Relaxed structures: Ag2GeS3

In Ag2GeS3, one S atom in 24 (next to 1 Ge) was replaced by Se or Br. All runs used one cell of 48 atoms, in which the atoms and the lattice relaxed.

Se substituting for S (next to 1 Ge) in Ag2GeS3 (Cmc21), 1 in 24, relaxed in r2SCAN:
48
Lattice="0.0048 -7.0455 -6.4438 0.0004 7.0633 -6.4627 11.8522 -0.0038 -0.0047" pbc="T T T"
S 5.904 0.997 -10.743
S 4.069 -2.139 -10.391
S 7.766 -2.133 -10.408
S 1.861 1.402 -10.395
S 10.024 1.37 -10.409
Ge 5.916 -1.114 -9.866
Ge 0.008 2.411 -9.861
Ag 10.01 -1.053 -9.705
Ag 1.864 -1.006 -9.662
Ag 4.083 2.53 -9.687
Ag 7.769 2.367 -9.637
S 0.021 -4.511 -7.504
S 5.916 -0.983 -7.519
S 11.846 2.544 -7.517
S 4.081 -4.886 -7.154
S 7.784 -4.936 -7.183
S 1.862 -1.365 -7.16
S 10.018 -1.374 -7.195
S 4.077 2.148 -7.183
S 1.85 5.683 -7.176
S 10.006 5.679 -7.154
S 7.783 2.144 -7.131
Ge 5.924 -5.926 -6.628
Ag 7.77 -2.491 -6.569
Ge 0.012 -2.389 -6.639
Ge 5.922 1.129 -6.626
Ge 0.005 4.662 -6.63
Ag 10.027 -5.993 -6.458
Ag 1.841 1.062 -6.464
Ag 4.061 4.557 -6.453
Ag 7.753 4.59 -6.488
Ag 1.861 -6.007 -6.441
Ag 4.09 -2.469 -6.434
Ag 10.024 1.027 -6.448
S 0.006 -2.543 -4.291
S 5.891 1.001 -4.28
S 0.025 4.536 -4.288
Se 7.856 -2.185 -3.955
S 1.843 1.392 -3.951
S 4.04 -2.119 -3.93
S 10.006 1.419 -3.948
Ge 5.896 -1.113 -3.399
Ge 0.008 2.431 -3.408
Ag 1.804 -1.016 -3.214
Ag 10.14 -0.961 -3.174
Ag 4.061 2.494 -3.216
Ag 7.746 2.49 -3.246
S 5.888 -0.998 -1.047

Se substituting for S (next to 1 Ge) in Ag2GeS3 (Cmc21), 1 in 24, relaxed in PBEsol:
48
Lattice="0.0033 -6.9085 -6.4364 -0.0006 6.9153 -6.4437 11.694 -0.0033 -0.0025" pbc="T T T"
S 5.824 1.003 -10.709
S 3.981 -2.162 -10.389
S 7.693 -2.155 -10.406
S 1.867 1.305 -10.389
S 9.853 1.28 -10.403
Ge 5.836 -1.127 -9.851
Ge 0.005 2.325 -9.845
Ag 9.867 -1.093 -9.668
Ag 4.022 2.415 -9.651
Ag 1.842 -1.054 -9.629
Ag 7.667 2.261 -9.6
S 0.018 -4.454 -7.489
S 5.832 -1.002 -7.499
S 11.687 2.453 -7.493
S 7.71 -4.784 -7.189
S 3.994 -4.739 -7.156
S 1.865 -1.287 -7.161
S 9.85 -1.296 -7.195
S 3.99 2.157 -7.181
S 1.854 5.619 -7.169
S 7.708 2.149 -7.135
S 9.839 5.615 -7.146
Ge 5.845 -5.787 -6.619
Ge 0.008 -2.323 -6.632
Ge 5.84 1.124 -6.615
Ge 0.003 4.584 -6.616
Ag 7.671 -2.392 -6.537
Ag 7.652 4.542 -6.453
Ag 1.836 -5.834 -6.417
Ag 9.887 -5.821 -6.432
Ag 4.026 -2.371 -6.405
Ag 1.821 1.091 -6.434
Ag 9.884 1.057 -6.419
Ag 4.005 4.519 -6.421
S 0.01 -2.465 -4.281
S 5.812 1.015 -4.263
S 0.022 4.476 -4.265
Se 7.79 -2.191 -3.96
S 1.851 1.304 -3.96
S 9.839 1.33 -3.954
S 3.95 -2.134 -3.939
Ge 5.815 -1.117 -3.398
Ge 0.007 2.351 -3.405
Ag 1.78 -1.053 -3.19
Ag 4 2.384 -3.189
Ag 7.648 2.38 -3.223
Ag 10.018 -0.996 -3.148
S 5.814 -1.005 -1.039

Br substituting for S (next to 1 Ge) in Ag2GeS3 (Cmc21), 1 in 24, relaxed in r2SCAN:
48
Lattice="0.0102 -6.9822 -6.4848 0.0185 7.089 -6.5987 11.823 0.007 -0.026" pbc="T T T"
S 5.805 1.087 -10.835
S 10.095 1.366 -10.693
S 1.897 1.436 -10.593
S 7.774 -2.027 -10.47
S 4.052 -2.121 -10.364
Ge 0.053 2.452 -10.044
Ge 5.893 -1.03 -9.946
Ag 7.874 2.178 -9.907
Ag 3.993 2.733 -9.85
Ag 1.828 -0.929 -9.756
Ag 10.054 -0.968 -9.741
S 11.836 2.56 -7.707
S 0.029 -4.42 -7.642
S 5.942 -0.848 -7.627
S 4.041 2.262 -7.381
S 7.784 2.323 -7.422
S 9.964 5.665 -7.36
S 5.792 5.991 -7.395
S 1.85 -1.295 -7.252
S 1.828 5.719 -7.319
S 7.756 -5.012 -7.154
S 4.096 -4.845 -7.242
S 9.986 -1.261 -7.238
Ag 7.8 -2.537 -6.977
Ge 5.93 1.324 -6.815
Ge 11.824 4.669 -6.808
Ge 11.835 -2.32 -6.741
Ge 5.86 -5.966 -6.576
Ag 10.131 -5.97 -6.618
Ag 4.125 -2.396 -6.601
Ag 9.919 1.198 -6.56
Ag 1.858 -5.904 -6.525
Ag 1.886 1.136 -6.541
Ag 7.745 4.664 -6.479
Ag 3.928 4.565 -6.36
S 6.034 1.138 -4.542
S 0.016 -2.532 -4.363
S 0.017 4.543 -4.423
Br 7.799 -2.181 -4.058
S 4.027 -2.039 -4.099
S 1.864 1.393 -4.022
S 9.958 1.456 -4.036
Ge 0.021 2.442 -3.519
Ge 5.753 -0.892 -3.316
Ag 4.206 2.367 -3.284
Ag 1.828 -1.027 -3.236
Ag 10.367 -0.841 -3.163
Ag 7.703 2.574 -3.126

Br substituting for S (next to 1 Ge) in Ag2GeS3 (Cmc21), 1 in 24, relaxed in PBEsol:
48
Lattice="0.0083 -6.8725 -6.4718 0.0102 6.9395 -6.5445 11.6891 0.0016 -0.0169" pbc="T T T"
S 5.767 1.068 -10.766
S 1.88 1.312 -10.551
S 9.922 1.267 -10.614
S 7.705 -2.093 -10.452
S 3.976 -2.16 -10.371
Ge 0.038 2.348 -9.976
Ge 5.826 -1.075 -9.912
Ag 7.773 2.098 -9.774
Ag 3.946 2.522 -9.779
Ag 9.905 -1.052 -9.717
Ag 1.815 -1.016 -9.713
S 0.026 -4.396 -7.594
S 5.845 -0.899 -7.577
S 11.699 2.469 -7.624
S 5.758 5.874 -7.364
S 3.959 2.255 -7.324
S 7.725 2.276 -7.338
S 9.826 5.614 -7.299
S 1.836 5.658 -7.284
S 7.7 -4.838 -7.172
S 4.015 -4.71 -7.232
S 1.86 -1.23 -7.246
S 9.857 -1.198 -7.244
Ag 7.727 -2.412 -6.884
Ge 5.844 1.281 -6.759
Ge 0.014 -2.277 -6.704
Ge 11.691 4.594 -6.744
Ge 5.808 -5.811 -6.573
Ag 1.843 -5.76 -6.49
Ag 9.965 -5.81 -6.542
Ag 4.041 -2.312 -6.536
Ag 1.853 1.147 -6.485
Ag 9.834 1.19 -6.489
Ag 3.902 4.547 -6.355
Ag 7.672 4.599 -6.445
S 5.922 1.104 -4.466
S 0.014 4.473 -4.364
S 0.012 -2.479 -4.35
Br 7.742 -2.185 -4.053
S 3.922 -2.117 -4.074
S 1.872 1.295 -4.009
S 9.82 1.352 -4.013
Ge 0.022 2.354 -3.483
Ge 5.66 -0.95 -3.31
Ag 1.789 -1.083 -3.217
Ag 4.109 2.28 -3.24
Ag 10.251 -0.905 -3.133
Ag 7.638 2.422 -3.148
